Relaxed structures: NaCu4S4

One point defect at a time was put into NaCu4S4: Na vacancy; Cu vacancy (4-fold site); S-on-Cu antisite (3-fold site). The perfect cell has 36 atoms. Its lattice was held, and the atoms relaxed.

NaCu4S4 (P-3m1), relaxed in r2SCAN (VASP):
{"group": "P-3m1", "cell": {"a": 3.795, "c": 12.06}, "sites": [["Cu", "2d", "1/3", "2/3", 0.3124], ["Cu", "2d", "1/3", "2/3", 0.8525], ["Na", "1b", 0, 0, 0.5], ["S", "2c", 0, 0, 0.0869], ["S", "2d", "1/3", "2/3", 0.6589]]}

NaCu4S4 (P-3m1), relaxed in PBEsol (VASP):
{"group": "P-3m1", "cell": {"a": 3.763, "c": 12.004}, "sites": [["Cu", "2d", "1/3", "2/3", 0.3078], ["Cu", "2d", "1/3", "2/3", 0.8517], ["Na", "1b", 0, 0, 0.5], ["S", "2c", 0, 0, 0.0876], ["S", "2d", "1/3", "2/3", 0.6597]]}

A neutral Na vacancy in NaCu4S4 (P-3m1), 36-atom cell, relaxed in r2SCAN (VASP):
{"group": "P-3m1", "cell": {"a": 7.589, "c": 12.06}, "sites": [["Cu", "2d", "1/3", "2/3", 0.3077], ["Cu", "2d", "1/3", "2/3", 0.8528], ["Cu", "6i", 0.1653, 0.3305, 0.6806], ["Cu", "6i", 0.1669, 0.3338, 0.1487], ["Na", "3f", 0, 0.5, 0.5], ["S", "2c", 0, 0, 0.0867], ["S", "2d", "1/3", "2/3", 0.6596], ["S", "6i", 0.0002, 0.5001, 0.0866], ["S", "6i", 0.1672, 0.3345, 0.3404]]}

A neutral Na vacancy in NaCu4S4 (P-3m1), 36-atom cell, relaxed in PBEsol (VASP):
{"group": "P-3m1", "cell": {"a": 7.526, "c": 12.004}, "sites": [["Cu", "2d", "1/3", "2/3", 0.3023], ["Cu", "2d", "1/3", "2/3", 0.8522], ["Cu", "6i", 0.1654, 0.3309, 0.6875], ["Cu", "6i", 0.1669, 0.3337, 0.1494], ["Na", "3f", 0, 0.5, 0.5], ["S", "2c", 0, 0, 0.0874], ["S", "2d", "1/3", "2/3", 0.6607], ["S", "6i", 0.0003, 0.5001, 0.0873], ["S", "6i", 0.167, 0.334, 0.3399]]}

A neutral Cu vacancy (4-fold site) in NaCu4S4 (P-3m1), 36-atom cell, relaxed in r2SCAN (VASP):
{"group": "P3m1", "cell": {"a": 7.589, "c": 12.06}, "sites": [["Cu", "1a", 0, 0, 0.3101], ["Cu", "1b", "1/3", "2/3", 0.1495], ["Cu", "1b", "1/3", "2/3", 0.6877], ["Cu", "3d", 0.0005, 0.5002, 0.313], ["Cu", "3d", 0.0049, 0.5025, 0.8554], ["Cu", "3d", 0.329, 0.1645, 0.6873], ["Cu", "3d", 0.333, 0.1665, 0.1466], ["Na", "1c", "2/3", "1/3", 0.5001], ["Na", "3d", 0.1646, 0.3292, 0.5013], ["S", "1a", 0, 0, 0.6535], ["S", "1b", "1/3", "2/3", 0.343], ["S", "1c", "2/3", "1/3", 0.0853], ["S", "1c", "2/3", "1/3", 0.9124], ["S", "3d", 0.1681, 0.3361, 0.0845], ["S", "3d", 0.1689, 0.3378, 0.9137], ["S", "3d", 0.3333, 0.1666, 0.3396], ["S", "3d", 0.5006, 0.0013, 0.6608]]}

A neutral Cu vacancy (4-fold site) in NaCu4S4 (P-3m1), 36-atom cell, relaxed in PBEsol (VASP):
{"group": "P3m1", "cell": {"a": 7.526, "c": 12.004}, "sites": [["Cu", "1b", "1/3", "2/3", 0.3025], ["Cu", "1c", "2/3", "1/3", 0.1503], ["Cu", "1c", "2/3", "1/3", 0.6935], ["Cu", "3d", 0.1669, 0.3339, 0.147], ["Cu", "3d", 0.168, 0.3361, 0.6935], ["Cu", "3d", 0.3339, 0.1669, 0.3078], ["Cu", "3d", 0.3379, 0.1689, 0.8539], ["Na", "1a", 0, 0, 0.5004], ["Na", "3d", 0.0067, 0.5034, 0.5017], ["S", "1a", 0, 0, 0.0858], ["S", "1a", 0, 0, 0.9114], ["S", "1b", "1/3", "2/3", 0.6603], ["S", "1c", "2/3", "1/3", 0.3422], ["S", "3d", 0.1668, 0.3337, 0.3385], ["S", "3d", 0.3322, 0.1661, 0.6611], ["S", "3d", 0.5013, 0.0027, 0.9124], ["S", "3d", 0.5014, 0.0027, 0.0846]]}

A neutral S-on-Cu antisite (3-fold site) in NaCu4S4 (P-3m1), 36-atom cell, relaxed in r2SCAN (VASP):
{"group": "P3m1", "cell": {"a": 7.589, "c": 12.06}, "sites": [["Cu", "1a", 0, 0, 0.1449], ["Cu", "1c", "2/3", "1/3", 0.3125], ["Cu", "1c", "2/3", "1/3", 0.8507], ["Cu", "3d", 0.1669, 0.3337, 0.3125], ["Cu", "3d", 0.1701, 0.3402, 0.8574], ["Cu", "3d", 0.5016, 0.0031, 0.1482], ["Cu", "3d", 0.5045, 0.009, 0.6966], ["Na", "1b", "1/3", "2/3", 0.493], ["Na", "3d", 0.3297, 0.1649, 0.4973], ["S", "1a", 0, 0, 0.3367], ["S", "1a", 0, 0, 0.6568], ["S", "1b", "1/3", "2/3", 0.0932], ["S", "1b", "1/3", "2/3", 0.9204], ["S", "1c", "2/3", "1/3", 0.6528], ["S", "3d", 0.1811, 0.3623, 0.6624], ["S", "3d", 0.3332, 0.1666, 0.0855], ["S", "3d", 0.3332, 0.1666, 0.9114], ["S", "3d", 0.5003, 0.0006, 0.3418]]}

A neutral S-on-Cu antisite (3-fold site) in NaCu4S4 (P-3m1), 36-atom cell, relaxed in PBEsol (VASP):
{"group": "P3m1", "cell": {"a": 7.526, "c": 12.004}, "sites": [["Cu", "1a", 0, 0, 0.146], ["Cu", "1c", "2/3", "1/3", 0.3061], ["Cu", "1c", "2/3", "1/3", 0.8505], ["Cu", "3d", 0.1668, 0.3336, 0.3076], ["Cu", "3d", 0.1706, 0.3412, 0.8558], ["Cu", "3d", 0.5018, 0.0036, 0.1485], ["Cu", "3d", 0.505, 0.01, 0.7056], ["Na", "1b", "1/3", "2/3", 0.4926], ["Na", "3d", 0.3328, 0.1664, 0.4973], ["S", "1a", 0, 0, 0.3368], ["S", "1a", 0, 0, 0.6572], ["S", "1b", "1/3", "2/3", 0.0942], ["S", "1b", "1/3", "2/3", 0.9201], ["S", "1c", "2/3", "1/3", 0.6542], ["S", "3d", 0.1815, 0.3631, 0.6625], ["S", "3d", 0.3326, 0.1663, 0.9103], ["S", "3d", 0.3327, 0.1663, 0.0859], ["S", "3d", 0.5004, 0.0007, 0.3405]]}
